Computed properties of Zr2VAuN (P4/mmm)

The starting structure is a calculated one from the Alexandria database (agm001611422).

Method
Structure relaxed by r2SCAN in our DFT code. Relaxed separately: PBEsol (our DFT code), the machine-learned potential SevenNet-l3i5 and the hybrid HSE06 (our DFT code).

Computing times, on virtual CPUs of a shared AMD EPYC server
Method | k-points | One run
r2SCAN (our DFT code) | 8×8×9 | 27 s on 1 CPU
r2SCAN (VASP) | 8×8×9 | not given
PBEsol (our DFT code) | 8×8×9 | 18 s on 1 CPU
r2SCAN (our DFT code, second run) | 8×8×9 | 14 s on 1 CPU
HSE06 (our DFT code) | 8×8×9 | 50 s on 4 CPUs
SevenNet-l3i5 | n/a | under 1 s on 1 CPU
PBEsol+DMFT (w2dynamics) | 10×8×8 | not given
One run is the wall time to compute the 5-atom cell from scratch, at fixed geometry with those k-points, plus any analysis of its bands, orbitals and charges, which differs between methods. DMFT's k-points and times are for primitive cells, which can have fewer atoms, and one run covers its bands and all the iterations of its loop.

HSE06 tends to make a metal's bands too wide and its moments too large, so a GGA is often nearer to measurement. The density of states is a broadened average over interpolated bands, and can be 20% or more from the value at the Fermi level itself.

Structure
data_Zr2VAuN
_symmetry_space_group_name_H-M 'P4/mmm'
_symmetry_Int_Tables_number 123
_cell_length_a 4.518
_cell_length_b 4.518
_cell_length_c 3.875
_cell_angle_alpha 90
_cell_angle_beta 90
_cell_angle_gamma 90
loop_
_atom_site_label
_atom_site_fract_x
_atom_site_fract_y
_atom_site_fract_z
N1 0 0 0.5
V1 0 0 0
Zr1 0 0.5 0.5
Au1 0.5 0.5 0

Properties
Formation energy (eV/atom): r2SCAN gives −0.986, PBEsol gives −0.984, SevenNet-l3i5 gives −0.845, HSE06 gives −0.977
Bulk modulus (GPa): PBEsol gives 191, SevenNet-l3i5 gives 141, HSE06 gives 188
Density of states within 0.4 eV of E_F (states/eV per atom): r2SCAN gives 0.70, PBEsol gives 0.75, HSE06 gives 0.46
Shear modulus (GPa): PBEsol gives 82, SevenNet-l3i5 gives 45, HSE06 gives 93

Stability
At 0 K, PBEsol finds no imaginary vibration at the zone centre, though SevenNet-l3i5 finds a vibration that is very soft or unstable.